Relaxed structures: CdPbSe2

In CdPbSe2, every Pb atom was replaced by Ge or Sn. Each began in the structure of CdPbSe2, and the atoms and the lattice relaxed within its symmetry.

CdPbSe2 (P4/mmm), relaxed in rVV10 (VASP):
{"group": "P4/mmm", "cell": {"a": 4.273, "c": 6.036}, "sites": [["Cd", "1a", 0, 0, 0], ["Pb", "1d", 0.5, 0.5, 0.5], ["Se", "1b", 0, 0, 0.5], ["Se", "1c", 0.5, 0.5, 0]]}

CdPbSe2 (P4/mmm), relaxed in MS2 (VASP):
{"group": "P4/mmm", "cell": {"a": 4.182, "c": 5.915}, "sites": [["Cd", "1a", 0, 0, 0], ["Pb", "1d", 0.5, 0.5, 0.5], ["Se", "1b", 0, 0, 0.5], ["Se", "1c", 0.5, 0.5, 0]]}

CdPbSe2 (P4/mmm), relaxed in SCAN+rVV10 (VASP):
{"group": "P4/mmm", "cell": {"a": 4.182, "c": 5.912}, "sites": [["Cd", "1a", 0, 0, 0], ["Pb", "1d", 0.5, 0.5, 0.5], ["Se", "1b", 0, 0, 0.5], ["Se", "1c", 0.5, 0.5, 0]]}

CdPbSe2 (P4/mmm), relaxed in vdW-DF2 (SIESTA):
{"group": "P4/mmm", "cell": {"a": 4.388, "c": 6.206}, "sites": [["Cd", "1a", 0, 0, 0], ["Pb", "1d", 0.5, 0.5, 0.5], ["Se", "1b", 0, 0, 0.5], ["Se", "1c", 0.5, 0.5, 0]]}

CdGeSe2 (P4/mmm), unstable to distortion according to a learned potential, relaxed in PBEsol (our DFT code):
{"group": "P4/mmm", "cell": {"a": 3.952, "c": 5.604}, "sites": [["Cd", "1a", 0, 0, 0], ["Ge", "1d", 0.5, 0.5, 0.5], ["Se", "1b", 0, 0, 0.5], ["Se", "1c", 0.5, 0.5, 0]]}

CdGeSe2 (P4/mmm), unstable to distortion according to a learned potential, relaxed in rVV10 (VASP):
{"group": "P4/mmm", "cell": {"a": 4.075, "c": 5.775}, "sites": [["Cd", "1a", 0, 0, 0], ["Ge", "1d", 0.5, 0.5, 0.5], ["Se", "1b", 0, 0, 0.5], ["Se", "1c", 0.5, 0.5, 0]]}

CdGeSe2 (P4/mmm), unstable to distortion according to a learned potential, relaxed in MS2 (VASP):
{"group": "P4/mmm", "cell": {"a": 3.968, "c": 5.624}, "sites": [["Cd", "1a", 0, 0, 0], ["Ge", "1d", 0.5, 0.5, 0.5], ["Se", "1b", 0, 0, 0.5], ["Se", "1c", 0.5, 0.5, 0]]}

CdGeSe2 (P4/mmm), unstable to distortion according to a learned potential, relaxed in SCAN+rVV10 (VASP):
{"group": "P4/mmm", "cell": {"a": 3.975, "c": 5.636}, "sites": [["Cd", "1a", 0, 0, 0], ["Ge", "1d", 0.5, 0.5, 0.5], ["Se", "1b", 0, 0, 0.5], ["Se", "1c", 0.5, 0.5, 0]]}

CdGeSe2 (P4/mmm), unstable to distortion according to a learned potential, relaxed in HSE06 (our DFT code):
{"group": "P4/mmm", "cell": {"a": 4.0, "c": 5.635}, "sites": [["Cd", "1a", 0, 0, 0], ["Ge", "1d", 0.5, 0.5, 0.5], ["Se", "1b", 0, 0, 0.5], ["Se", "1c", 0.5, 0.5, 0]]}

CdGeSe2 (P4/mmm), unstable to distortion according to a learned potential, relaxed in vdW-DF2 (SIESTA):
{"group": "P4/mmm", "cell": {"a": 4.192, "c": 5.951}, "sites": [["Cd", "1a", 0, 0, 0], ["Ge", "1d", 0.5, 0.5, 0.5], ["Se", "1b", 0, 0, 0.5], ["Se", "1c", 0.5, 0.5, 0]]}

CdSnSe2 (P4/mmm), relaxed in rVV10 (VASP):
{"group": "P4/mmm", "cell": {"a": 4.208, "c": 5.948}, "sites": [["Cd", "1a", 0, 0, 0], ["Se", "1b", 0, 0, 0.5], ["Se", "1c", 0.5, 0.5, 0], ["Sn", "1d", 0.5, 0.5, 0.5]]}

CdSnSe2 (P4/mmm), relaxed in SCAN+rVV10 (VASP):
{"group": "P4/mmm", "cell": {"a": 4.116, "c": 5.832}, "sites": [["Cd", "1a", 0, 0, 0], ["Se", "1b", 0, 0, 0.5], ["Se", "1c", 0.5, 0.5, 0], ["Sn", "1d", 0.5, 0.5, 0.5]]}

CdSnSe2 (P4/mmm), relaxed in vdW-DF2 (SIESTA):
{"group": "P4/mmm", "cell": {"a": 4.333, "c": 6.135}, "sites": [["Cd", "1a", 0, 0, 0], ["Se", "1b", 0, 0, 0.5], ["Se", "1c", 0.5, 0.5, 0], ["Sn", "1d", 0.5, 0.5, 0.5]]}

CdSnSe2 (P4/mmm), held on the lattice of CdPbSe2, relaxed in r2SCAN (our DFT code):
{"group": "P4/mmm", "cell": {"a": 4.206, "c": 5.948}, "sites": [["Cd", "1a", 0, 0, 0], ["Se", "1b", 0, 0, 0.5], ["Se", "1c", 0.5, 0.5, 0], ["Sn", "1d", 0.5, 0.5, 0.5]]}

CdSnSe2 (P4/mmm), held on the lattice of CdPbSe2, relaxed in PBEsol (our DFT code):
{"group": "P4/mmm", "cell": {"a": 4.159, "c": 5.871}, "sites": [["Cd", "1a", 0, 0, 0], ["Se", "1b", 0, 0, 0.5], ["Se", "1c", 0.5, 0.5, 0], ["Sn", "1d", 0.5, 0.5, 0.5]]}

CdSnSe2 (P4/mmm), held on the lattice of CdPbSe2, relaxed in rVV10 (VASP):
{"group": "P4/mmm", "cell": {"a": 4.273, "c": 6.036}, "sites": [["Cd", "1a", 0, 0, 0], ["Se", "1b", 0, 0, 0.5], ["Se", "1c", 0.5, 0.5, 0], ["Sn", "1d", 0.5, 0.5, 0.5]]}

CdSnSe2 (P4/mmm), held on the lattice of CdPbSe2, relaxed in MS2 (VASP):
{"group": "P4/mmm", "cell": {"a": 4.181, "c": 5.917}, "sites": [["Cd", "1a", 0, 0, 0], ["Se", "1b", 0, 0, 0.5], ["Se", "1c", 0.5, 0.5, 0], ["Sn", "1d", 0.5, 0.5, 0.5]]}

CdSnSe2 (P4/mmm), held on the lattice of CdPbSe2, relaxed in SCAN+rVV10 (VASP):
{"group": "P4/mmm", "cell": {"a": 4.181, "c": 5.915}, "sites": [["Cd", "1a", 0, 0, 0], ["Se", "1b", 0, 0, 0.5], ["Se", "1c", 0.5, 0.5, 0], ["Sn", "1d", 0.5, 0.5, 0.5]]}

CdSnSe2 (P4/mmm), held on the lattice of CdPbSe2, relaxed in HSE06 (our DFT code):
{"group": "P4/mmm", "cell": {"a": 4.206, "c": 5.935}, "sites": [["Cd", "1a", 0, 0, 0], ["Se", "1b", 0, 0, 0.5], ["Se", "1c", 0.5, 0.5, 0], ["Sn", "1d", 0.5, 0.5, 0.5]]}

CdSnSe2 (P4/mmm), held on the lattice of CdPbSe2, relaxed in vdW-DF2 (SIESTA):
{"group": "P4/mmm", "cell": {"a": 4.388, "c": 6.206}, "sites": [["Cd", "1a", 0, 0, 0], ["Se", "1b", 0, 0, 0.5], ["Se", "1c", 0.5, 0.5, 0], ["Sn", "1d", 0.5, 0.5, 0.5]]}
